Relaxed structures: Sc2SiSe

In Sc2SiSe, every Sc atom was replaced by Al, Y or Lu. Each began in the structure of Sc2SiSe, and the atoms and the lattice relaxed within its symmetry.

Sc2SiSe (R-3m), relaxed in TM (VASP):
{"group": "R-3m", "cell": {"a": 3.808, "c": 19.268}, "sites": [["Sc", "6c", 0, 0, 0.2543], ["Se", "3b", 0, 0, 0.5], ["Si", "3a", 0, 0, 0]]}

Sc2SiSe (R-3m), relaxed in HSEsol+SOC (our DFT code):
{"group": "R-3m", "cell": {"a": 3.808, "c": 19.085}, "sites": [["Sc", "6c", 0, 0, 0.2545], ["Se", "3b", 0, 0, 0.5], ["Si", "3a", 0, 0, 0]]}

Sc2SiSe (R-3m), relaxed in HSE06 (our DFT code):
{"group": "R-3m", "cell": {"a": 3.846, "c": 19.256}, "sites": [["Sc", "6c", 0, 0, 0.2551], ["Se", "3b", 0, 0, 0.5], ["Si", "3a", 0, 0, 0]]}

Al2SiSe (R-3m), unstable to distortion according to a learned potential, relaxed in PBEsol (our DFT code):
{"group": "R-3m", "cell": {"a": 3.633, "c": 19.084}, "sites": [["Al", "6c", 0, 0, 0.2563], ["Se", "3b", 0, 0, 0.5], ["Si", "3a", 0, 0, 0]]}

Al2SiSe (R-3m), unstable to distortion according to a learned potential, relaxed in TM (VASP):
{"group": "R-3m", "cell": {"a": 3.611, "c": 18.985}, "sites": [["Al", "6c", 0, 0, 0.2568], ["Se", "3b", 0, 0, 0.5], ["Si", "3a", 0, 0, 0]]}

Al2SiSe (R-3m), unstable to distortion according to a learned potential, relaxed in HSEsol+SOC (our DFT code):
{"group": "R-3m", "cell": {"a": 3.623, "c": 18.997}, "sites": [["Al", "6c", 0, 0, 0.2564], ["Se", "3b", 0, 0, 0.5], ["Si", "3a", 0, 0, 0]]}

Al2SiSe (R-3m), unstable to distortion according to a learned potential, relaxed in HSE06 (our DFT code):
{"group": "R-3m", "cell": {"a": 3.646, "c": 19.079}, "sites": [["Al", "6c", 0, 0, 0.2566], ["Se", "3b", 0, 0, 0.5], ["Si", "3a", 0, 0, 0]]}

Y2SiSe (R-3m), relaxed in PBEsol (our DFT code):
{"group": "R-3m", "cell": {"a": 4.041, "c": 20.145}, "sites": [["Se", "3b", 0, 0, 0.5], ["Si", "3a", 0, 0, 0], ["Y", "6c", 0, 0, 0.2536]]}

Y2SiSe (R-3m), relaxed in TM (VASP):
{"group": "R-3m", "cell": {"a": 4.063, "c": 20.301}, "sites": [["Se", "3b", 0, 0, 0.5], ["Si", "3a", 0, 0, 0], ["Y", "6c", 0, 0, 0.2544]]}

Y2SiSe (R-3m), relaxed in HSEsol+SOC (our DFT code):
{"group": "R-3m", "cell": {"a": 4.065, "c": 20.156}, "sites": [["Se", "3b", 0, 0, 0.5], ["Si", "3a", 0, 0, 0], ["Y", "6c", 0, 0, 0.2545]]}

Y2SiSe (R-3m), relaxed in HSE06 (our DFT code):
{"group": "R-3m", "cell": {"a": 4.105, "c": 20.351}, "sites": [["Se", "3b", 0, 0, 0.5], ["Si", "3a", 0, 0, 0], ["Y", "6c", 0, 0, 0.2552]]}

Lu2SiSe (R-3m), relaxed in PBEsol (our DFT code):
{"group": "R-3m", "cell": {"a": 3.944, "c": 19.648}, "sites": [["Lu", "6c", 0, 0, 0.2544], ["Se", "3b", 0, 0, 0.5], ["Si", "3a", 0, 0, 0]]}

Lu2SiSe (R-3m), relaxed in HSEsol+SOC (our DFT code):
{"group": "R-3m", "cell": {"a": 3.98, "c": 19.72}, "sites": [["Lu", "6c", 0, 0, 0.2553], ["Se", "3b", 0, 0, 0.5], ["Si", "3a", 0, 0, 0]]}

Lu2SiSe (R-3m), relaxed in HSE06 (our DFT code):
{"group": "R-3m", "cell": {"a": 4.03, "c": 19.958}, "sites": [["Lu", "6c", 0, 0, 0.2561], ["Se", "3b", 0, 0, 0.5], ["Si", "3a", 0, 0, 0]]}

Lu2SiSe (R-3m), held on the lattice of Sc2SiSe, relaxed in r2SCAN (our DFT code):
{"group": "R-3m", "cell": {"a": 3.847, "c": 19.335}, "sites": [["Lu", "6c", 0, 0, 0.254], ["Se", "3b", 0, 0, 0.5], ["Si", "3a", 0, 0, 0]]}

Lu2SiSe (R-3m), held on the lattice of Sc2SiSe, relaxed in PBEsol (our DFT code):
{"group": "R-3m", "cell": {"a": 3.783, "c": 19.138}, "sites": [["Lu", "6c", 0, 0, 0.2529], ["Se", "3b", 0, 0, 0.5], ["Si", "3a", 0, 0, 0]]}

Lu2SiSe (R-3m), held on the lattice of Sc2SiSe, relaxed in TM (VASP):
{"group": "R-3m", "cell": {"a": 3.808, "c": 19.268}, "sites": [["Lu", "6c", 0, 0, 0.2533], ["Se", "3b", 0, 0, 0.5], ["Si", "3a", 0, 0, 0]]}

Lu2SiSe (R-3m), held on the lattice of Sc2SiSe, relaxed in HSEsol+SOC (our DFT code):
{"group": "R-3m", "cell": {"a": 3.808, "c": 19.087}, "sites": [["Lu", "6c", 0, 0, 0.2535], ["Se", "3b", 0, 0, 0.5], ["Si", "3a", 0, 0, 0]]}

Lu2SiSe (R-3m), held on the lattice of Sc2SiSe, relaxed in HSE06 (our DFT code):
{"group": "R-3m", "cell": {"a": 3.846, "c": 19.258}, "sites": [["Lu", "6c", 0, 0, 0.254], ["Se", "3b", 0, 0, 0.5], ["Si", "3a", 0, 0, 0]]}
